Relaxed structures: MgSc2S4

One point defect at a time was put into MgSc2S4: Mg vacancy; Sc-on-Mg antisite; S vacancy. The perfect cell has 28 atoms. Its lattice was held, and the atoms relaxed.

MgSc2S4 (Fd-3m), relaxed in LDA (CP2K):
{"group": "Fd-3m", "origin": 2, "cell": {"a": 10.508}, "sites": [["Mg", "8a", 0.125, 0.125, 0.125], ["S", "32e", 0.0088, 0.0088, 0.7412], ["Sc", "16d", 0, 0, 0.5]]}

A neutral Mg vacancy in MgSc2S4 (Fd-3m), 28-atom cell, relaxed in r2SCAN (VASP):
{"group": "P-4m2", "cell": {"a": 7.54, "c": 10.664}, "sites": [["Mg", "1c", 0.5, 0.5, 0.5], ["Mg", "2g", 0, 0.5, 0.7533], ["S", "4j", 0, 0.2362, 0.6171], ["S", "4j", 0, 0.2692, 0.134], ["S", "4k", 0.2358, 0.5, 0.3685], ["S", "4k", 0.2671, 0.5, 0.8818], ["Sc", "4j", 0, 0.2498, 0.3714], ["Sc", "4k", 0.2458, 0.5, 0.125]]}

A neutral Mg vacancy in MgSc2S4 (Fd-3m), 28-atom cell, relaxed in PBEsol (VASP):
{"group": "P-4m2", "cell": {"a": 7.484, "c": 10.584}, "sites": [["Mg", "1c", 0.5, 0.5, 0.5], ["Mg", "2g", 0, 0.5, 0.7534], ["S", "4j", 0, 0.2358, 0.6157], ["S", "4j", 0, 0.2667, 0.1329], ["S", "4k", 0.2345, 0.5, 0.3674], ["S", "4k", 0.2691, 0.5, 0.8819], ["Sc", "4j", 0, 0.2494, 0.3703], ["Sc", "4k", 0.2434, 0.5, 0.1243]]}

A neutral Mg vacancy in MgSc2S4 (Fd-3m), 28-atom cell, relaxed in LDA (CP2K):
{"group": "P-4m2", "cell": {"a": 7.431, "c": 10.508}, "sites": [["Mg", "1c", 0.5, 0.5, 0.5], ["Mg", "2g", 0, 0.5, 0.7538], ["S", "4j", 0, 0.2348, 0.6139], ["S", "4j", 0, 0.2653, 0.1318], ["S", "4k", 0.2327, 0.5, 0.3657], ["S", "4k", 0.2719, 0.5, 0.882], ["Sc", "4j", 0, 0.2488, 0.3689], ["Sc", "4k", 0.2416, 0.5, 0.1233]]}

A neutral Sc-on-Mg antisite in MgSc2S4 (Fd-3m), 28-atom cell, relaxed in r2SCAN (VASP):
{"group": "P-4m2", "cell": {"a": 7.54, "c": 10.664}, "sites": [["Mg", "1c", 0.5, 0.5, 0.5], ["Mg", "2g", 0, 0.5, 0.748], ["S", "4j", 0, 0.2344, 0.6187], ["S", "4j", 0, 0.2654, 0.1324], ["S", "4k", 0.2354, 0.5, 0.3674], ["S", "4k", 0.2629, 0.5, 0.8829], ["Sc", "1a", 0, 0, 0], ["Sc", "4j", 0, 0.2509, 0.3784], ["Sc", "4k", 0.2558, 0.5, 0.1261]]}

A neutral Sc-on-Mg antisite in MgSc2S4 (Fd-3m), 28-atom cell, relaxed in PBEsol (VASP):
{"group": "P-4m2", "cell": {"a": 7.484, "c": 10.584}, "sites": [["Mg", "1c", 0.5, 0.5, 0.5], ["Mg", "2g", 0, 0.5, 0.748], ["S", "4j", 0, 0.2334, 0.6182], ["S", "4j", 0, 0.2655, 0.1324], ["S", "4k", 0.2344, 0.5, 0.3667], ["S", "4k", 0.2637, 0.5, 0.8833], ["Sc", "1a", 0, 0, 0], ["Sc", "4j", 0, 0.2508, 0.3782], ["Sc", "4k", 0.2556, 0.5, 0.1259]]}

A neutral S vacancy in MgSc2S4 (Fd-3m), 28-atom cell, relaxed in r2SCAN (VASP):
27
Lattice="5.3318 0 5.3318 5.3318 0 -5.3318 0 10.6637 0" pbc="T T T"
Sc 3.962 3.989 -3.962
S 6.531 4.133 -4.039
S 3.916 1.429 -3.916
S 6.735 9.255 -3.906
Mg 2.939 7.721 -2.939
Mg 7.981 2.698 -2.649
S 1.395 1.443 -1.395
S 3.89 3.937 -1.396
S 6.742 6.758 -1.411
S 9.238 9.255 -1.403
Sc 3.98 1.308 -1.325
Sc 1.299 4.041 -1.299
S 1.255 6.622 -1.255
Sc 6.641 9.347 -1.309
S 4.059 9.376 -1.285
S 6.569 1.273 -1.237
S 9.371 4.133 -1.199
Mg 5.34 5.333 -0.008
Mg 0.004 10.658 -0.004
S 4.065 1.252 1.267
Sc 1.353 6.7 1.321
Sc 4.021 9.326 1.311
S 6.617 9.376 1.273
Sc 6.657 1.308 1.352
S 6.727 3.937 1.442
S 3.915 6.735 1.417
Sc 4.011 6.7 3.978

A neutral S vacancy in MgSc2S4 (Fd-3m), 28-atom cell, relaxed in PBEsol (VASP):
27
Lattice="5.292 0 5.292 5.292 0 -5.292 0 10.5841 0" pbc="T T T"
S 6.464 4.12 -4.003
S 3.878 1.418 -3.878
Sc 3.92 3.939 -3.92
S 6.692 9.189 -3.866
Mg 2.99 7.596 -2.99
Mg 7.916 2.688 -2.624
S 1.382 1.446 -1.382
S 3.848 3.899 -1.381
S 6.703 6.718 -1.411
S 9.158 9.189 -1.4
Sc 3.942 1.286 -1.307
Sc 1.28 4.022 -1.28
S 4.023 9.303 -1.277
Sc 6.582 9.285 -1.29
S 6.509 1.266 -1.217
S 9.295 4.12 -1.172
S 1.245 6.582 -1.245
Mg 5.311 5.29 -0.019
Mg 0.003 10.574 -0.003
S 4.031 1.241 1.261
Sc 6.599 1.286 1.35
Sc 1.36 6.664 1.305
Sc 4 9.263 1.292
S 6.569 9.303 1.269
S 6.673 3.899 1.444
S 3.887 6.689 1.405
Sc 3.987 6.664 3.932
